Computed properties of AgSnAs (F-43m)

AgSnAs was built from AgZnAs (F-43m) by replacing Zn by Sn.

How was it computed?
r2SCAN: meta-GGA DFT (VASP), gave the structure
PBEsol: plane-wave DFT (VASP), relaxed for itself
PET-OMat-S: machine-learned potential, relaxed for itself
LAK: meta-GGA DFT (VASP), relaxed for itself

Computing times, on virtual CPUs of a shared Intel Xeon server
Method | k-points | One run
r2SCAN (VASP) | 11×11×11 | not given
r2SCAN (GPAW) | 11×11×11 | 2.9 min on 2 CPUs
PBEsol (VASP) | 11×11×11 | not given
LAK (VASP) | 11×11×11 | not given
PET-OMat-S | n/a | under 1 s on 1 CPU
One run is the wall time to compute the 3-atom cell from scratch, at fixed geometry with those k-points, plus any analysis of its bands, orbitals and charges, which differs between methods.

The Fermi velocity is from interpolated bands, which at times puts it 10 to 20% too low. The density of states is a broadened average over interpolated bands, and can be 20% or more from the value at the Fermi level itself.

Where are the atoms?
The crystal is cubic (F-43m). Its primitive cell in POSCAR format:
AgSnAs
1.0
0 3.3304 3.3304
3.3304 0 3.3304
3.3304 3.3304 0
Sn As Ag
1 1 1
Direct
0.25 0.25 0.25
0 0 0
0.75 0.75 0.75

What is known of its stability?
At 0 K, PET-OMat-S finds no imaginary vibration in a supercell of 24 atoms. In r2SCAN it is unstable against its elements.

What does the calculation predict?
Property | r2SCAN | PBEsol | PET-OMat-S | LAK
Formation energy (eV/atom) | 0.207 | 0.155 | 0.108 | 0.248
Volume per atom (Å³) | 24.63 | 23.69 | 25.19 | 26.71
Bulk modulus (GPa) | n/a | 64 | 50 | n/a
Density of states at E_F (states/eV per atom) | 0.26 | 0.28 | n/a | 0.26
Highest phonon at Γ (cm⁻¹) | n/a | 137 | 127 | n/a
Mean Fermi velocity (10⁵ m/s) | 6.0 | 6.3 | n/a | 5.3

It has no band gap in r2SCAN.